Relaxed structures: CaV4O10

In CaV4O10, the spins of the V atoms were started parallel, alternating in sign from one plane of V to the next, or absent. Indices refer to the conventional cell of the ordered crystal (Pmm2). The atoms, the lattice and the sizes of the moments relaxed in each state.

CaV4O10 (Pmm2), spins ferromagnetic, relaxed in r2SCAN (VASP):
{"group": "Pmm2", "cell": {"a": 3.596, "b": 11.301, "c": 4.726}, "sites": [["Ca", "1a", 0, 0, 0.005], ["O", "1b", 0, 0.5, 0.3192], ["O", "1c", 0.5, 0, 0.3236], ["O", "2g", 0, 0.1733, 0.3361], ["O", "2g", 0, 0.3458, 0.888], ["O", "2h", 0.5, 0.1279, 0.8109], ["O", "2h", 0.5, 0.3191, 0.3432], ["V", "2g", 0, 0.3484, 0.2249], ["V", "2h", 0.5, 0.1559, 0.4675]]}

CaV4O10 (Pmm2), spins ferromagnetic, relaxed in PBEsol (GPAW):
{"group": "Pmm2", "cell": {"a": 3.6, "b": 11.308, "c": 4.711}, "sites": [["Ca", "1a", 0, 0, 0.0038], ["O", "1b", 0, 0.5, 0.3162], ["O", "1c", 0.5, 0, 0.3166], ["O", "2g", 0, 0.1705, 0.3373], ["O", "2g", 0, 0.3435, 0.8918], ["O", "2h", 0.5, 0.1266, 0.8065], ["O", "2h", 0.5, 0.3169, 0.3495], ["V", "2g", 0, 0.3482, 0.2275], ["V", "2h", 0.5, 0.1549, 0.4637]]}

CaV4O10 (Pmm2), spins alternating (100) planes, relaxed in r2SCAN (VASP):
{"group": "Pmm2", "cell": {"a": 3.597, "b": 11.295, "c": 4.728}, "sites": [["Ca", "1a", 0, 0, 0.0053], ["O", "1b", 0, 0.5, 0.3198], ["O", "1c", 0.5, 0, 0.3235], ["O", "2g", 0, 0.1734, 0.3357], ["O", "2g", 0, 0.3461, 0.8883], ["O", "2h", 0.5, 0.128, 0.8108], ["O", "2h", 0.5, 0.3196, 0.3428], ["V", "2g", 0, 0.3484, 0.2251], ["V", "2h", 0.5, 0.156, 0.4676]]}

CaV4O10 (Pmm2), spins alternating (100) planes, relaxed in PBEsol (GPAW):
{"group": "Pmm2", "cell": {"a": 3.603, "b": 11.292, "c": 4.714}, "sites": [["Ca", "1a", 0, 0, 0.0047], ["O", "1b", 0, 0.5, 0.3167], ["O", "1c", 0.5, 0, 0.3162], ["O", "2g", 0, 0.1705, 0.3365], ["O", "2g", 0, 0.3436, 0.8922], ["O", "2h", 0.5, 0.1269, 0.806], ["O", "2h", 0.5, 0.3177, 0.3495], ["V", "2g", 0, 0.348, 0.2277], ["V", "2h", 0.5, 0.1551, 0.4638]]}

CaV4O10 (Pmm2), no spin, relaxed in r2SCAN (VASP):
{"group": "Pmm2", "cell": {"a": 3.611, "b": 11.299, "c": 4.633}, "sites": [["Ca", "1a", 0, 0, 0], ["O", "1b", 0, 0.5, 0.3128], ["O", "1c", 0.5, 0, 0.3337], ["O", "2g", 0, 0.1711, 0.345], ["O", "2g", 0, 0.3433, 0.8796], ["O", "2h", 0.5, 0.1278, 0.8162], ["O", "2h", 0.5, 0.3172, 0.3421], ["V", "2g", 0, 0.3481, 0.2237], ["V", "2h", 0.5, 0.1549, 0.4647]]}

CaV4O10 (Pmm2), no spin, relaxed in PBEsol (GPAW):
{"group": "Pmm2", "cell": {"a": 3.608, "b": 11.29, "c": 4.637}, "sites": [["Ca", "1a", 0, 0, 0.0025], ["O", "1b", 0, 0.5, 0.3131], ["O", "1c", 0.5, 0, 0.3282], ["O", "2g", 0, 0.1703, 0.3428], ["O", "2g", 0, 0.3433, 0.8838], ["O", "2h", 0.5, 0.1268, 0.8125], ["O", "2h", 0.5, 0.3175, 0.3453], ["V", "2g", 0, 0.3479, 0.2252], ["V", "2h", 0.5, 0.1545, 0.4632]]}
